Relaxed structures: MgTaIr2

In MgTaIr2, every Ir atom was replaced by Cu, Pt or Au. Each began in the structure of MgTaIr2, and the atoms and the lattice relaxed within its symmetry.

MgTaIr2 (Pmmm), relaxed in LDA (GPAW):
{"group": "Pmmm", "cell": {"a": 2.916, "b": 3.454, "c": 5.933}, "sites": [["Ir", "2t", 0.5, 0.5, 0.2512], ["Mg", "1a", 0, 0, 0], ["Ta", "1c", 0, 0, 0.5]]}

MgTaIr2 (Pmmm), relaxed in r2SCAN (our DFT code):
{"group": "Pmmm", "cell": {"a": 2.976, "b": 3.459, "c": 6.028}, "sites": [["Ir", "2t", 0.5, 0.5, 0.2536], ["Mg", "1a", 0, 0, 0], ["Ta", "1c", 0, 0, 0.5]]}

MgTaIr2 (Pmmm), relaxed in MS-B86bl (VASP):
{"group": "Pmmm", "cell": {"a": 2.958, "b": 3.468, "c": 6.022}, "sites": [["Ir", "2t", 0.5, 0.5, 0.2543], ["Mg", "1a", 0, 0, 0], ["Ta", "1c", 0, 0, 0.5]]}

MgTaIr2 (Pmmm), relaxed in HSE03+SOC (our DFT code):
{"group": "Pmmm", "cell": {"a": 2.99, "b": 3.463, "c": 5.994}, "sites": [["Ir", "2t", 0.5, 0.5, 0.2563], ["Mg", "1a", 0, 0, 0], ["Ta", "1c", 0, 0, 0.5]]}

MgTaIr2 (Pmmm), relaxed in HSE06 (our DFT code):
{"group": "Pmmm", "cell": {"a": 2.99, "b": 3.451, "c": 5.999}, "sites": [["Ir", "2t", 0.5, 0.5, 0.2565], ["Mg", "1a", 0, 0, 0], ["Ta", "1c", 0, 0, 0.5]]}

MgTaIr2 (Pmmm), relaxed in vdW-DF-C09 (SIESTA):
{"group": "Pmmm", "cell": {"a": 2.958, "b": 3.448, "c": 6.019}, "sites": [["Ir", "2t", 0.5, 0.5, 0.2521], ["Mg", "1a", 0, 0, 0], ["Ta", "1c", 0, 0, 0.5]]}

MgTaCu2 (Pmmm), relaxed in LDA (GPAW):
{"group": "Pmmm", "cell": {"a": 2.819, "b": 2.841, "c": 7.085}, "sites": [["Cu", "2t", 0.5, 0.5, 0.2482], ["Mg", "1a", 0, 0, 0], ["Ta", "1c", 0, 0, 0.5]]}

MgTaCu2 (Pmmm), relaxed in r2SCAN (our DFT code):
{"group": "Pmmm", "cell": {"a": 2.872, "b": 2.879, "c": 7.197}, "sites": [["Cu", "2t", 0.5, 0.5, 0.2496], ["Mg", "1a", 0, 0, 0], ["Ta", "1c", 0, 0, 0.5]]}

MgTaCu2 (Pmmm), relaxed in MS-B86bl (VASP):
{"group": "Pmmm", "cell": {"a": 2.877, "b": 2.896, "c": 7.162}, "sites": [["Cu", "2t", 0.5, 0.5, 0.2512], ["Mg", "1a", 0, 0, 0], ["Ta", "1c", 0, 0, 0.5]]}

MgTaCu2 (Pmmm), relaxed in HSE03+SOC (our DFT code):
{"group": "Pmmm", "cell": {"a": 2.892, "b": 2.898, "c": 7.244}, "sites": [["Cu", "2t", 0.5, 0.5, 0.2491], ["Mg", "1a", 0, 0, 0], ["Ta", "1c", 0, 0, 0.5]]}

MgTaCu2 (Pmmm), relaxed in HSE06 (our DFT code):
{"group": "Pmmm", "cell": {"a": 2.883, "b": 2.897, "c": 7.257}, "sites": [["Cu", "2t", 0.5, 0.5, 0.249], ["Mg", "1a", 0, 0, 0], ["Ta", "1c", 0, 0, 0.5]]}

MgTaCu2 (Pmmm), relaxed in vdW-DF-C09 (SIESTA):
{"group": "Pmmm", "cell": {"a": 2.826, "b": 2.872, "c": 7.148}, "sites": [["Cu", "2t", 0.5, 0.5, 0.2476], ["Mg", "1a", 0, 0, 0], ["Ta", "1c", 0, 0, 0.5]]}

MgTaPt2 (P4/mmm), relaxed in PBEsol (our DFT code):
{"group": "P4/mmm", "cell": {"a": 2.861, "c": 7.659}, "sites": [["Mg", "1a", 0, 0, 0], ["Pt", "2h", 0.5, 0.5, 0.2495], ["Ta", "1b", 0, 0, 0.5]]}

MgTaPt2 (started in P4/mmm), relaxed in LDA (GPAW):
{"group": "Pmmm", "cell": {"a": 2.833, "b": 2.844, "c": 7.585}, "sites": [["Mg", "1a", 0, 0, 0], ["Pt", "2t", 0.5, 0.5, 0.2485], ["Ta", "1c", 0, 0, 0.5]]}

MgTaPt2 (started in P4/mmm), relaxed in HSE03+SOC (our DFT code):
{"group": "Pmmm", "cell": {"a": 2.863, "b": 2.871, "c": 7.688}, "sites": [["Mg", "1a", 0, 0, 0], ["Pt", "2t", 0.5, 0.5, 0.2488], ["Ta", "1c", 0, 0, 0.5]]}

MgTaPt2 (started in P4/mmm), relaxed in vdW-DF-C09 (SIESTA):
{"group": "Pmmm", "cell": {"a": 2.867, "b": 2.886, "c": 7.575}, "sites": [["Mg", "1a", 0, 0, 0], ["Pt", "2t", 0.5, 0.5, 0.2472], ["Ta", "1c", 0, 0, 0.5]]}

MgTaAu2 (Pmmm), relaxed in LDA (GPAW):
{"group": "Pmmm", "cell": {"a": 2.935, "b": 2.963, "c": 7.677}, "sites": [["Au", "2t", 0.5, 0.5, 0.248], ["Mg", "1a", 0, 0, 0], ["Ta", "1c", 0, 0, 0.5]]}

MgTaAu2 (Pmmm), relaxed in r2SCAN (our DFT code):
{"group": "Pmmm", "cell": {"a": 2.972, "b": 3.002, "c": 7.775}, "sites": [["Au", "2t", 0.5, 0.5, 0.2486], ["Mg", "1a", 0, 0, 0], ["Ta", "1c", 0, 0, 0.5]]}

MgTaAu2 (Pmmm), relaxed in MS-B86bl (VASP):
{"group": "Pmmm", "cell": {"a": 2.963, "b": 2.989, "c": 7.782}, "sites": [["Au", "2t", 0.5, 0.5, 0.2512], ["Mg", "1a", 0, 0, 0], ["Ta", "1c", 0, 0, 0.5]]}

MgTaAu2 (Pmmm), relaxed in HSE03+SOC (our DFT code):
{"group": "Pmmm", "cell": {"a": 2.954, "b": 2.995, "c": 7.848}, "sites": [["Au", "2t", 0.5, 0.5, 0.2502], ["Mg", "1a", 0, 0, 0], ["Ta", "1c", 0, 0, 0.5]]}

MgTaAu2 (Pmmm), relaxed in HSE06 (our DFT code):
{"group": "Pmmm", "cell": {"a": 2.946, "b": 2.988, "c": 7.919}, "sites": [["Au", "2t", 0.5, 0.5, 0.2502], ["Mg", "1a", 0, 0, 0], ["Ta", "1c", 0, 0, 0.5]]}

MgTaAu2 (Pmmm), relaxed in vdW-DF-C09 (SIESTA):
{"group": "Pmmm", "cell": {"a": 2.943, "b": 2.958, "c": 7.822}, "sites": [["Au", "2t", 0.5, 0.5, 0.2466], ["Mg", "1a", 0, 0, 0], ["Ta", "1c", 0, 0, 0.5]]}

MgTaAu2 (Pmmm), held on the lattice of MgTaIr2, relaxed in PBEsol (our DFT code):
{"group": "Pmmm", "cell": {"a": 2.948, "b": 3.468, "c": 5.996}, "sites": [["Au", "2t", 0.5, 0.5, 0.244], ["Mg", "1a", 0, 0, 0], ["Ta", "1c", 0, 0, 0.5]]}

MgTaAu2 (Pmmm), held on the lattice of MgTaIr2, relaxed in LDA (GPAW):
{"group": "Pmmm", "cell": {"a": 2.916, "b": 3.454, "c": 5.933}, "sites": [["Au", "2t", 0.5, 0.5, 0.2426], ["Mg", "1a", 0, 0, 0], ["Ta", "1c", 0, 0, 0.5]]}

MgTaAu2 (Pmmm), held on the lattice of MgTaIr2, relaxed in r2SCAN (our DFT code):
{"group": "Pmmm", "cell": {"a": 2.976, "b": 3.459, "c": 6.028}, "sites": [["Au", "2t", 0.5, 0.5, 0.2434], ["Mg", "1a", 0, 0, 0], ["Ta", "1c", 0, 0, 0.5]]}

MgTaAu2 (Pmmm), held on the lattice of MgTaIr2, relaxed in MS-B86bl (VASP):
{"group": "Pmmm", "cell": {"a": 2.958, "b": 3.469, "c": 6.022}, "sites": [["Au", "2t", 0.5, 0.5, 0.2454], ["Mg", "1a", 0, 0, 0], ["Ta", "1c", 0, 0, 0.5]]}

MgTaAu2 (Pmmm), held on the lattice of MgTaIr2, relaxed in HSE03+SOC (our DFT code):
{"group": "Pmmm", "cell": {"a": 2.99, "b": 3.463, "c": 5.994}, "sites": [["Au", "2t", 0.5, 0.5, 0.2454], ["Mg", "1a", 0, 0, 0], ["Ta", "1c", 0, 0, 0.5]]}

MgTaAu2 (Pmmm), held on the lattice of MgTaIr2, relaxed in HSE06 (our DFT code):
{"group": "Pmmm", "cell": {"a": 2.99, "b": 3.451, "c": 5.999}, "sites": [["Au", "2t", 0.5, 0.5, 0.2449], ["Mg", "1a", 0, 0, 0], ["Ta", "1c", 0, 0, 0.5]]}

MgTaAu2 (Pmmm), held on the lattice of MgTaIr2, relaxed in vdW-DF-C09 (SIESTA):
{"group": "Pmmm", "cell": {"a": 2.958, "b": 3.448, "c": 6.02}, "sites": [["Au", "2t", 0.5, 0.5, 0.2426], ["Mg", "1a", 0, 0, 0], ["Ta", "1c", 0, 0, 0.5]]}
